Relaxed structures: BaSrHf2O6

Biaxial strain was applied to BaSrHf2O6 in the (001) plane. Positive strain is tensile. The atoms and the rest of the lattice relaxed, so that the only stress is the imposed one.

BaSrHf2O6 (P4/mmm), -2% biaxial strain in the (001) plane, relaxed in PBE (GPAW):
{"group": "P4/mmm", "cell": {"a": 4.101, "c": 8.451}, "sites": [["Ba", "1a", 0, 0, 0], ["Hf", "2h", 0.5, 0.5, 0.2535], ["O", "1c", 0.5, 0.5, 0], ["O", "1d", 0.5, 0.5, 0.5], ["O", "4i", 0, 0.5, 0.2566], ["Sr", "1b", 0, 0, 0.5]]}

BaSrHf2O6 (P4/mmm), -1% biaxial strain in the (001) plane, relaxed in PBE (GPAW):
{"group": "P4/mmm", "cell": {"a": 4.143, "c": 8.409}, "sites": [["Ba", "1a", 0, 0, 0], ["Hf", "2h", 0.5, 0.5, 0.2533], ["O", "1c", 0.5, 0.5, 0], ["O", "1d", 0.5, 0.5, 0.5], ["O", "4i", 0, 0.5, 0.2564], ["Sr", "1b", 0, 0, 0.5]]}

BaSrHf2O6 (P4/mmm), +1% biaxial strain in the (001) plane, relaxed in PBE (GPAW):
{"group": "P4/mmm", "cell": {"a": 4.227, "c": 8.332}, "sites": [["Ba", "1a", 0, 0, 0], ["Hf", "2h", 0.5, 0.5, 0.2531], ["O", "1c", 0.5, 0.5, 0], ["O", "1d", 0.5, 0.5, 0.5], ["O", "4i", 0, 0.5, 0.256], ["Sr", "1b", 0, 0, 0.5]]}

BaSrHf2O6 (P4/mmm), +2% biaxial strain in the (001) plane, relaxed in PBE (GPAW):
{"group": "P4/mmm", "cell": {"a": 4.268, "c": 8.297}, "sites": [["Ba", "1a", 0, 0, 0], ["Hf", "2h", 0.5, 0.5, 0.2529], ["O", "1c", 0.5, 0.5, 0], ["O", "1d", 0.5, 0.5, 0.5], ["O", "4i", 0, 0.5, 0.2559], ["Sr", "1b", 0, 0, 0.5]]}

BaSrHf2O6 (P4/mmm), +2% biaxial strain in the (001) plane, other dimensions held, relaxed in PBE (GPAW):
{"group": "P4/mmm", "cell": {"a": 4.268, "c": 8.369}, "sites": [["Ba", "1a", 0, 0, 0], ["Hf", "2h", 0.5, 0.5, 0.2531], ["O", "1c", 0.5, 0.5, 0], ["O", "1d", 0.5, 0.5, 0.5], ["O", "4i", 0, 0.5, 0.2559], ["Sr", "1b", 0, 0, 0.5]]}
